Relaxed structures: Sr2FeOsO6

The Fe and Os atoms of Sr2FeOsO6 were arranged in different patterns on the sites that they share. All patterns used one cell of 20 atoms with 4 of these sites, and the atoms and the lattice relaxed.

Sr2FeOsO6 (I4/mmm), spin-polarized, relaxed in PBE (VASP):
{"group": "I4/mmm", "cell": {"a": 5.632, "c": 7.948}, "sites": [["Fe", "2a", 0, 0, 0], ["O", "4e", 0, 0, 0.2535], ["O", "8h", 0.2461, 0.2461, 0.5], ["Os", "2b", 0, 0, 0.5], ["Sr", "4d", 0, 0.5, 0.25]]}

Sr2FeOsO6 (P4/mmm), P4/mmm order with 67% unlike pairs, spin-polarized, relaxed in PBE (VASP):
{"group": "P4/mmm", "cell": {"a": 5.653, "c": 3.879}, "sites": [["Fe", "1a", 0, 0, 0], ["O", "1b", 0, 0, 0.5], ["O", "1d", 0.5, 0.5, 0.5], ["O", "4j", 0.2533, 0.2533, 0], ["Os", "1c", 0.5, 0.5, 0], ["Sr", "2e", 0, 0.5, 0.5]]}

Sr2FeOsO6 (P4/mmm), P4/mmm order with 33% unlike pairs, spin-polarized, relaxed in PBE (VASP):
{"group": "P4/mmm", "cell": {"a": 3.874, "c": 8.247}, "sites": [["Fe", "1c", 0.5, 0.5, 0], ["O", "2e", 0, 0.5, 0.5], ["O", "2f", 0, 0.5, 0], ["O", "2h", 0.5, 0.5, 0.2557], ["Os", "1d", 0.5, 0.5, 0.5], ["Sr", "2g", 0, 0, 0.2235]]}
